Relaxed structures: CdS

One point defect at a time was put into CdS: S vacancy; Cd vacancy; Li interstitial. The perfect cell has 32 atoms. Its lattice was held, and the atoms relaxed.

A neutral S vacancy in CdS (Fm-3m), 32-atom cell, relaxed in PBEsol (Quantum ESPRESSO):
{"group": "Im-3m", "cell": {"a": 10.811}, "sites": [["Cd", "8c", 0.25, 0.25, 0.25], ["Cd", "12d", 0, 0.25, 0.5], ["Cd", "12e", 0, 0, 0.257], ["S", "6b", 0, 0, 0.5], ["S", "24h", 0, 0.246, 0.246]]}

A neutral Cd vacancy in CdS (Fm-3m), 32-atom cell, relaxed in PBEsol (Quantum ESPRESSO):
{"group": "Im-3m", "cell": {"a": 10.811}, "sites": [["Cd", "6b", 0, 0, 0.5], ["Cd", "24h", 0, 0.2477, 0.2477], ["S", "8c", 0.25, 0.25, 0.25], ["S", "12d", 0, 0.25, 0.5], ["S", "12e", 0, 0, 0.2617]]}

A neutral Li interstitial in CdS (Fm-3m), 32-atom cell, spin-polarized, relaxed in PBEsol (Quantum ESPRESSO):
{"group": "I-43m", "cell": {"a": 10.811}, "sites": [["Cd", "8c", 0.1392, 0.1392, 0.1392], ["Cd", "24g", 0.1223, 0.1223, 0.6281], ["Li", "2a", 0, 0, 0], ["S", "8c", 0.1234, 0.1234, 0.8766], ["S", "24g", 0.1207, 0.3735, 0.6265]]}
